Relaxed structures: In2PSb

Biaxial strain was applied to In2PSb in the (10-10) plane. Positive strain is tensile. The atoms and the rest of the lattice relaxed, so that the only stress is the imposed one.

In2PSb (P3m1), -1.2% biaxial strain in the (10-10) plane, relaxed in PBEsol (GPAW):
{"group": "Cm", "cell": {"a": 7.62, "b": 4.303, "c": 7.113, "beta": 90.05}, "sites": [["In", "2a", 0.3345, 0, 0.9784], ["In", "2a", 0.4996, 0.5, 0.5223], ["P", "2a", 0.0032, 0, 0.8784], ["Sb", "2a", 0.3294, 0, 0.3709]]}

In2PSb (P3m1), -2.4% biaxial strain in the (10-10) plane, relaxed in PBEsol (GPAW):
{"group": "Cm", "cell": {"a": 7.7, "b": 4.251, "c": 7.027, "beta": 90.19}, "sites": [["In", "2a", 0.3373, 0, 0.9769], ["In", "2a", 0.4977, 0.5, 0.5217], ["P", "2a", 0.0079, 0, 0.88], ["Sb", "2a", 0.3238, 0, 0.3713]]}

In2PSb (P3m1), -3.6% biaxial strain in the (10-10) plane, relaxed in PBEsol (GPAW):
{"group": "Cm", "cell": {"a": 7.783, "b": 4.198, "c": 6.94, "beta": 90.32}, "sites": [["In", "2a", 0.3411, 0, 0.9753], ["In", "2a", 0.4947, 0.5, 0.5212], ["P", "2a", 0.0135, 0, 0.8819], ["Sb", "2a", 0.3174, 0, 0.3716]]}

In2PSb (P3m1), -3.6% biaxial strain in the (10-10) plane, other dimensions held, relaxed in PBEsol (GPAW):
{"group": "Cm", "cell": {"a": 7.543, "b": 4.198, "c": 6.94, "beta": 90.0}, "sites": [["In", "2a", 0.3412, 0, 0.9765], ["In", "2a", 0.4932, 0.5, 0.5229], ["P", "2a", 0.0115, 0, 0.8808], ["Sb", "2a", 0.3207, 0, 0.3698]]}
